Relaxed structures: NbWS2Se2

In NbWS2Se2, every Nb atom was replaced by V or Ta. Each began in the structure of NbWS2Se2, and the atoms and the lattice relaxed within its symmetry.

VWS2Se2 (P3m1), held on the lattice of NbWS2Se2, spin-polarized, relaxed in rev-vdW-DF2 (VASP):
{"group": "P3m1", "cell": {"a": 3.309, "c": 12.597}, "sites": [["S", "1a", 0, 0, 0.6268], ["S", "1c", "2/3", "1/3", 0.1307], ["Se", "1a", 0, 0, 0.8819], ["Se", "1c", "2/3", "1/3", 0.372], ["V", "1a", 0, 0, 0.2416], ["W", "1c", "2/3", "1/3", 0.747]]}
